Relaxed structures from a DFT study of Ga on Ge's site in GeSi (F-43m)

They can include metastable forms and reference structures, such as a clean host or a free molecule. Learned potentials proposed many of the starting structures, and made any amorphous part.

A periodic cell (GaGe26Si27, charge -1), relaxed in r2SCAN:
54
Lattice="-8.3202 0 8.3202 0 8.3202 8.3202 -8.3202 8.3202 0" pbc="T T T"
Si -6.933 6.94 4.144
Si -4.161 4.171 4.16
Si -9.708 9.715 4.154
Ge -5.55 5.556 5.548
Ge -8.321 8.316 5.541
Ge -11.089 11.1 5.55
Si -6.929 4.155 6.929
Si -9.707 6.935 6.934
Si -4.147 6.939 6.934
Si -12.486 9.715 6.931
Si -6.932 9.709 6.933
Si -9.704 12.5 6.937
Ge -8.319 5.536 8.319
Ge -11.099 8.318 8.32
Ge -5.542 8.317 8.323
Ge -13.871 11.085 8.336
Ge -8.319 11.096 8.32
Ge -11.089 13.87 8.343
Ga -8.316 16.623 8.323
Si -9.71 4.156 9.711
Si -12.495 6.939 9.706
Si -6.933 6.933 9.708
Si -15.274 9.699 9.685
Si -9.706 9.71 9.708
Si -4.153 9.715 9.71
Si -12.481 12.477 9.698
Si -6.937 12.502 9.704
Si -9.703 15.274 9.701
Ge -11.092 5.555 11.091
Ge -13.876 8.344 11.082
Ge -8.318 8.318 11.099
Ge -16.623 11.086 11.09
Ge -11.098 11.089 11.1
Ge -5.552 11.099 11.088
Ge -13.865 13.857 11.096
Ge -8.344 13.871 11.089
Ge -11.095 16.625 11.096
Si -9.706 6.939 12.495
Si -12.479 9.694 12.483
Si -6.93 9.716 12.488
Si -15.263 12.479 12.48
Si -9.695 12.476 12.484
Si -12.479 15.258 12.481
Ge -11.082 8.341 13.879
Ge -13.861 11.091 13.864
Ge -8.337 11.083 13.874
Ge -16.618 13.871 13.873
Ge -11.093 13.856 13.866
Ge -13.865 16.625 13.865
Si -9.682 9.694 15.279
Si -12.475 12.478 15.264
Si -15.258 15.274 15.259
Ge -11.088 11.085 16.625
Ge -13.871 13.87 16.617

A periodic cell (GaGe63Si64, charge -1), relaxed in r2SCAN:
128
Lattice="-11.0936 0 11.0936 0 11.0936 11.0936 -11.0936 11.0936 0" pbc="T T T"
Ga -0.001 0.001 0
Si -12.48 12.481 4.149
Si -4.159 4.16 4.159
Si -6.934 6.935 4.159
Si -9.71 9.711 4.151
Ge -11.096 5.549 5.547
Ge -5.547 5.548 5.546
Ge -8.324 8.326 5.542
Ge -11.096 11.096 5.544
Ge -13.863 13.865 5.544
Si -6.934 4.16 6.934
Si -9.706 6.936 6.932
Si -4.16 6.936 6.933
Si -12.483 9.707 6.93
Si -6.934 9.707 6.933
Si -15.255 12.483 6.932
Si -9.706 12.482 6.93
Si -12.482 15.256 6.933
Ge -5.55 2.772 8.323
Ge -8.324 5.546 8.323
Ge -2.77 5.553 8.324
Ge -11.095 8.321 8.319
Ge -5.544 8.326 8.324
Ge -13.868 11.095 8.319
Ge -8.32 11.096 8.32
Ge -11.093 13.869 8.319
Si -9.708 4.154 9.708
Si -12.482 6.932 9.705
Si -6.933 6.935 9.704
Si -15.256 9.707 9.704
Si -9.707 9.707 9.706
Si -4.152 9.711 9.71
Si -18.037 12.481 9.707
Si -12.482 12.483 9.705
Si -6.931 12.483 9.705
Si -15.255 15.257 9.705
Si -9.706 15.258 9.706
Si -12.479 18.039 9.709
Ge -16.641 5.549 11.091
Ge -11.094 5.546 11.094
Ge -5.548 5.549 11.096
Ge -13.868 8.321 11.092
Ge -8.32 8.321 11.094
Ge -16.643 11.096 11.091
Ge -11.094 11.096 11.093
Ge -5.547 11.095 11.096
Ge -19.42 13.864 11.109
Ge -13.869 13.869 11.094
Ge -8.32 13.869 11.093
Ge -11.095 16.645 11.093
Ge -13.864 19.42 11.111
Si -12.48 4.152 12.479
Si -15.255 6.935 12.482
Si -9.706 6.932 12.482
Si -18.037 9.711 12.477
Si -12.481 9.707 12.48
Si -6.932 9.706 12.483
Si -20.814 12.466 12.465
Si -15.257 12.482 12.481
Si -9.706 12.483 12.481
Si -4.151 12.48 12.479
Si -18.027 15.254 12.472
Si -12.481 15.257 12.48
Si -6.934 15.257 12.481
Si -15.254 18.027 12.473
Si -9.71 18.039 12.477
Si -12.466 20.815 12.464
Ge -13.864 5.546 13.863
Ge -16.645 8.327 13.863
Ge -11.093 8.321 13.868
Ge -19.419 11.111 13.863
Ge -13.868 11.096 13.867
Ge -8.32 11.096 13.868
Ge -22.171 13.863 13.86
Ge -16.645 13.87 13.869
Ge -11.095 13.869 13.868
Ge -5.545 13.866 13.863
Ge -19.412 16.637 13.869
Ge -13.868 16.646 13.868
Ge -8.325 16.647 13.862
Ge -16.636 19.414 13.869
Ge -11.111 19.42 13.862
Ge -13.862 22.172 13.86
Si -12.482 6.935 15.254
Si -15.254 9.707 15.253
Si -9.705 9.707 15.256
Si -18.027 12.474 15.254
Si -12.481 12.482 15.257
Si -6.932 12.483 15.255
Si -20.809 15.254 15.253
Si -15.253 15.255 15.252
Si -9.706 15.257 15.254
Si -18.028 18.03 15.252
Si -12.473 18.028 15.254
Si -15.253 20.81 15.253
Ge -11.091 5.549 16.64
Ge -13.864 8.326 16.644
Ge -16.641 11.097 16.64
Ge -11.092 11.095 16.643
Ge -5.548 11.091 16.64
Ge -19.412 13.871 16.636
Ge -13.869 13.871 16.644
Ge -8.324 13.865 16.642
Ge -16.641 16.643 16.64
Ge -19.412 19.413 16.645
Ge -13.869 19.414 16.635
Si -12.479 9.711 18.036
Si -15.254 12.474 18.026
Si -9.708 12.481 18.037
Si -18.028 15.255 18.027
Si -12.473 15.255 18.027
Si -20.808 18.028 18.027
Si -15.253 18.03 18.028
Si -18.028 20.809 18.028
Ge -13.863 11.111 19.419
Ge -16.637 13.871 19.412
Ge -11.11 13.864 19.419
Ge -19.413 16.646 19.413
Ge -13.87 16.637 19.412
Ge -22.172 19.421 19.418
Ge -16.646 19.414 19.412
Ge -19.42 22.172 19.419
Si -12.466 12.467 20.813
Si -15.254 15.254 20.808
Si -18.028 18.028 20.808
Si -20.816 20.817 20.815
Ge -13.862 13.863 22.171
Ge -19.419 19.422 22.17

A periodic cell (GaGe26Si27, charge -1), relaxed in HSE06:
54
Lattice="-8.3202 0 8.3202 0 8.3202 8.3202 -8.3202 8.3202 0" pbc="T T T"
Si -6.933 6.94 4.144
Si -4.161 4.171 4.16
Si -9.708 9.715 4.154
Ge -5.55 5.556 5.548
Ge -8.321 8.316 5.541
Ge -11.089 11.1 5.55
Si -6.929 4.155 6.929
Si -9.707 6.935 6.934
Si -4.147 6.939 6.934
Si -12.486 9.715 6.931
Si -6.932 9.709 6.933
Si -9.704 12.5 6.937
Ge -8.319 5.536 8.319
Ge -11.099 8.318 8.32
Ge -5.542 8.317 8.323
Ge -13.871 11.085 8.336
Ge -8.319 11.096 8.32
Ge -11.089 13.87 8.343
Ga -8.316 16.623 8.323
Si -9.71 4.156 9.711
Si -12.495 6.939 9.706
Si -6.933 6.933 9.708
Si -15.274 9.699 9.685
Si -9.706 9.71 9.708
Si -4.153 9.715 9.71
Si -12.481 12.477 9.698
Si -6.937 12.502 9.704
Si -9.703 15.274 9.701
Ge -11.092 5.555 11.091
Ge -13.876 8.344 11.082
Ge -8.318 8.318 11.099
Ge -16.623 11.086 11.09
Ge -11.098 11.089 11.1
Ge -5.552 11.099 11.088
Ge -13.865 13.857 11.096
Ge -8.344 13.871 11.089
Ge -11.095 16.625 11.096
Si -9.706 6.939 12.495
Si -12.479 9.694 12.483
Si -6.93 9.716 12.488
Si -15.263 12.479 12.48
Si -9.695 12.476 12.484
Si -12.479 15.258 12.481
Ge -11.082 8.341 13.879
Ge -13.861 11.091 13.864
Ge -8.337 11.083 13.874
Ge -16.618 13.871 13.873
Ge -11.093 13.856 13.866
Ge -13.865 16.625 13.865
Si -9.682 9.694 15.279
Si -12.475 12.478 15.264
Si -15.258 15.274 15.259
Ge -11.088 11.085 16.625
Ge -13.871 13.87 16.617

A periodic cell (GaGe26Si27, net moment 1 μB), relaxed in HSE06:
54
Lattice="-8.3202 0 8.3202 0 8.3202 8.3202 -8.3202 8.3202 0" pbc="T T T"
Ga -8.317 8.317 0.003
Ge -5.55 2.782 2.77
Ge -11.09 8.319 2.771
Si -6.933 6.936 4.146
Si -4.161 4.165 4.16
Si -9.706 9.709 4.155
Ge -2.771 2.782 5.548
Ge -11.091 5.546 5.548
Ge -5.55 5.56 5.547
Ge -8.319 8.323 5.542
Ge -5.55 -0.001 5.55
Si -6.93 4.152 6.931
Si -9.705 6.933 6.935
Si -4.149 6.935 6.933
Si -12.485 9.71 6.934
Si -6.931 9.706 6.932
Si -9.706 12.489 6.935
Ge -8.319 5.544 8.32
Ge -11.098 8.324 8.322
Ge -5.542 8.323 8.321
Ge -13.871 11.094 8.336
Ge -8.319 11.101 8.32
Ge -11.093 13.873 8.337
Si -9.709 4.152 9.71
Si -12.493 6.935 9.707
Si -6.934 6.932 9.707
Si -15.272 9.691 9.689
Si -9.707 9.707 9.709
Si -4.154 9.71 9.707
Si -12.483 12.472 9.702
Si -6.935 12.492 9.706
Si -9.702 15.251 9.701
Ge -11.093 5.56 11.092
Ge -13.875 8.348 11.084
Ge -8.32 8.323 11.099
Ge -16.624 11.094 11.088
Ge -11.098 11.096 11.101
Ge -13.866 13.867 11.095
Ge -8.339 13.874 11.092
Si -9.707 6.934 12.493
Si -12.479 9.688 12.482
Si -6.933 9.71 12.486
Si -15.259 12.472 12.478
Si -9.698 12.471 12.485
Si -12.479 15.251 12.482
Ge -11.083 8.346 13.877
Ge -13.86 11.097 13.863
Ge -8.336 11.091 13.875
Ge -16.623 13.873 13.869
Si -9.685 9.687 15.275
Si -12.474 12.472 15.261
Si -15.259 15.251 15.259
Ge -11.086 11.092 16.626
Ge -13.868 13.873 16.622

A periodic cell (GaGe26Si27, charge -1), relaxed in DD-RSH-CAM:
54
Lattice="-8.3202 0 8.3202 0 8.3202 8.3202 -8.3202 8.3202 0" pbc="T T T"
Si -6.933 6.94 4.144
Si -4.161 4.171 4.16
Si -9.708 9.715 4.154
Ge -5.55 5.556 5.548
Ge -8.321 8.316 5.541
Ge -11.089 11.1 5.55
Si -6.929 4.155 6.929
Si -9.707 6.935 6.934
Si -4.147 6.939 6.934
Si -12.486 9.715 6.931
Si -6.932 9.709 6.933
Si -9.704 12.5 6.937
Ge -8.319 5.536 8.319
Ge -11.099 8.318 8.32
Ge -5.542 8.317 8.323
Ge -13.871 11.085 8.336
Ge -8.319 11.096 8.32
Ge -11.089 13.87 8.343
Ga -8.316 16.623 8.323
Si -9.71 4.156 9.711
Si -12.495 6.939 9.706
Si -6.933 6.933 9.708
Si -15.274 9.699 9.685
Si -9.706 9.71 9.708
Si -4.153 9.715 9.71
Si -12.481 12.477 9.698
Si -6.937 12.502 9.704
Si -9.703 15.274 9.701
Ge -11.092 5.555 11.091
Ge -13.876 8.344 11.082
Ge -8.318 8.318 11.099
Ge -16.623 11.086 11.09
Ge -11.098 11.089 11.1
Ge -5.552 11.099 11.088
Ge -13.865 13.857 11.096
Ge -8.344 13.871 11.089
Ge -11.095 16.625 11.096
Si -9.706 6.939 12.495
Si -12.479 9.694 12.483
Si -6.93 9.716 12.488
Si -15.263 12.479 12.48
Si -9.695 12.476 12.484
Si -12.479 15.258 12.481
Ge -11.082 8.341 13.879
Ge -13.861 11.091 13.864
Ge -8.337 11.083 13.874
Ge -16.618 13.871 13.873
Ge -11.093 13.856 13.866
Ge -13.865 16.625 13.865
Si -9.682 9.694 15.279
Si -12.475 12.478 15.264
Si -15.258 15.274 15.259
Ge -11.088 11.085 16.625
Ge -13.871 13.87 16.617

A periodic cell (GaGe26Si27, net moment 1 μB), relaxed in DD-RSH-CAM:
54
Lattice="-8.3202 0 8.3202 0 8.3202 8.3202 -8.3202 8.3202 0" pbc="T T T"
Ga -8.318 8.321 0.003
Ge -2.771 0.002 2.772
Ge -5.548 2.78 2.773
Si -4.16 4.166 4.159
Si -6.934 6.936 4.151
Si -9.704 9.71 4.156
Ge -5.548 0.002 5.549
Ge -2.773 2.78 5.546
Ge -11.091 5.547 5.55
Ge -5.549 5.556 5.547
Ge -8.319 8.324 5.545
Si -6.931 4.156 6.932
Si -9.704 6.934 6.935
Si -4.152 6.935 6.932
Si -12.484 9.71 6.936
Si -6.932 9.708 6.933
Si -9.707 12.484 6.933
Ge -8.319 5.545 8.322
Ge -11.095 8.322 8.321
Ge -5.543 8.322 8.319
Ge -13.87 11.097 8.334
Ge -8.321 11.098 8.321
Ge -11.094 13.87 8.332
Si -9.709 4.155 9.71
Si -12.488 6.937 9.708
Si -6.934 6.935 9.706
Si -15.263 9.697 9.697
Si -9.708 9.707 9.709
Si -4.157 9.711 9.705
Si -12.482 12.474 9.704
Si -6.933 12.485 9.706
Si -9.708 15.242 9.707
Ge -5.547 5.548 11.093
Ge -11.092 5.557 11.092
Ge -13.872 8.343 11.089
Ge -8.321 8.322 11.097
Ge -16.625 11.097 11.091
Ge -11.095 11.096 11.099
Ge -8.333 13.871 11.093
Si -9.708 6.935 12.489
Si -12.478 9.692 12.481
Si -6.936 9.71 12.485
Si -15.257 12.474 12.479
Si -9.7 12.475 12.484
Si -12.479 15.249 12.481
Ge -11.087 8.341 13.874
Ge -13.861 11.095 13.864
Ge -8.334 11.095 13.873
Ge -16.628 13.87 13.866
Si -9.694 9.694 15.266
Si -12.476 12.474 15.26
Si -15.254 15.242 15.253
Ge -11.088 11.094 16.627
Ge -13.866 13.871 16.628
